Relaxed structures: NaCl

In NaCl, one Cl atom in 16 was replaced by S, Se or Br. All runs used one cell of 32 atoms, in which the atoms and the lattice relaxed.

S substituting for Cl in NaCl (Fm-3m), 1 in 16, spin-polarized, relaxed in r2SCAN (VASP):
{"group": "Im-3m", "cell": {"a": 11.198}, "sites": [["Cl", "6b", 0, 0, 0.5], ["Cl", "24h", 0, 0.2506, 0.2506], ["Na", "8c", 0.25, 0.25, 0.25], ["Na", "12d", 0, 0.25, 0.5], ["Na", "12e", 0, 0, 0.2534], ["S", "2a", 0, 0, 0]]}

S substituting for Cl in NaCl (Fm-3m), 1 in 16, spin-polarized, relaxed in PBE (VASP):
{"group": "Im-3m", "cell": {"a": 11.393}, "sites": [["Cl", "6b", 0, 0, 0.5], ["Cl", "24h", 0, 0.2507, 0.2507], ["Na", "8c", 0.25, 0.25, 0.25], ["Na", "12d", 0, 0.25, 0.5], ["Na", "12e", 0, 0, 0.253], ["S", "2a", 0, 0, 0]]}

Se substituting for Cl in NaCl (Fm-3m), 1 in 16, spin-polarized, relaxed in r2SCAN (VASP):
{"group": "Im-3m", "cell": {"a": 11.239}, "sites": [["Cl", "6b", 0, 0, 0.5], ["Cl", "24h", 0, 0.2514, 0.2514], ["Na", "8c", 0.25, 0.25, 0.25], ["Na", "12d", 0, 0.25, 0.5], ["Na", "12e", 0, 0, 0.258], ["Se", "2a", 0, 0, 0]]}

Se substituting for Cl in NaCl (Fm-3m), 1 in 16, spin-polarized, relaxed in PBE (VASP):
{"group": "Im-3m", "cell": {"a": 11.432}, "sites": [["Cl", "6b", 0, 0, 0.5], ["Cl", "24h", 0, 0.2514, 0.2514], ["Na", "8c", 0.25, 0.25, 0.25], ["Na", "12d", 0, 0.25, 0.5], ["Na", "12e", 0, 0, 0.2577], ["Se", "2a", 0, 0, 0]]}

Br substituting for Cl in NaCl (Fm-3m), 1 in 16, relaxed in r2SCAN (VASP):
{"group": "Im-3m", "cell": {"a": 11.216}, "sites": [["Br", "2a", 0, 0, 0], ["Cl", "6b", 0, 0, 0.5], ["Cl", "24h", 0, 0.2509, 0.2509], ["Na", "8c", 0.25, 0.25, 0.25], ["Na", "12d", 0, 0.25, 0.5], ["Na", "12e", 0, 0, 0.2557]]}

Br substituting for Cl in NaCl (Fm-3m), 1 in 16, relaxed in PBE (VASP):
{"group": "Im-3m", "cell": {"a": 11.414}, "sites": [["Br", "2a", 0, 0, 0], ["Cl", "6b", 0, 0, 0.5], ["Cl", "24h", 0, 0.251, 0.251], ["Na", "8c", 0.25, 0.25, 0.25], ["Na", "12d", 0, 0.25, 0.5], ["Na", "12e", 0, 0, 0.2558]]}
